Relaxed structures: Ag2S

The amount of As in strained Ag2S was varied, by putting it in place of one S atom in cells of 24 and 12 atoms. In each cell the atoms and the lattice normal to the strained plane relaxed.

Ag2S (Cmcm), under -1% of biaxial strain in the (001) plane, relaxed in PBEsol (VASP):
{"group": "Cmcm", "cell": {"a": 4.62, "b": 6.851, "c": 7.313}, "sites": [["Ag", "4b", 0, 0.5, 0], ["Ag", "4c", 0, 0.1068, 0.25], ["S", "4c", 0, 0.2746, 0.75]]}

As substituting for S in Ag2S (Cmcm), under -1% of biaxial strain in the (001) plane, 12.5% As, relaxed in PBEsol (VASP):
24
Lattice="-8.2634 -0.0258 -0.2066 -3.1213 7.6513 -0.3603 -2.7757 -3.5384 -7.2937" pbc="T T T"
Ag -4.415 -1.823 -7.155
S -6.757 -1.406 -6.059
Ag -8.497 0.341 -5.909
Ag -5.32 0.589 -5.811
S -8.389 2.853 -5.712
As -11.03 -0.588 -5.62
S -4.565 2.921 -5.638
Ag -10.625 3.975 -5.625
Ag -6.486 4.554 -5.27
Ag -9.514 -1.701 -3.918
Ag -5.665 -1.682 -3.913
Ag -3.379 1.703 -3.855
Ag -7.196 1.943 -3.833
S -9.855 1.16 -2.482
S -7.452 5.29 -2.373
Ag -5.399 3.705 -2.29
Ag -9.172 3.509 -2.166
S -3.175 4.912 -2.23
Ag -7.666 -0.353 -2.12
S -5.681 1.179 -2.103
Ag -3.458 -0.125 -1.269
Ag -8.876 5.951 -0.57
Ag -7.116 2.155 -0.417
Ag -4.41 5.838 -0.401

As substituting for S in Ag2S (Cmcm), under -1% of biaxial strain in the (001) plane, 25% As, relaxed in PBEsol (VASP):
12
Lattice="-2.5711 -3.8386 0 -5.6924 3.8128 0 0 0 -7.8388" pbc="T T T"
Ag -1.983 1.039 -7.479
As -2.795 -1.006 -5.867
Ag -5.578 0.808 -5.867
S -3.58 2.254 -5.867
Ag -5.682 3.665 -5.867
Ag -1.983 1.039 -4.255
Ag -1.57 -1.864 -3.887
S -4.265 -1.935 -1.948
Ag -0.166 -0.09 -1.948
Ag -3.696 0.491 -1.948
S -6.053 1.238 -1.948
Ag -1.57 -1.864 -0.009
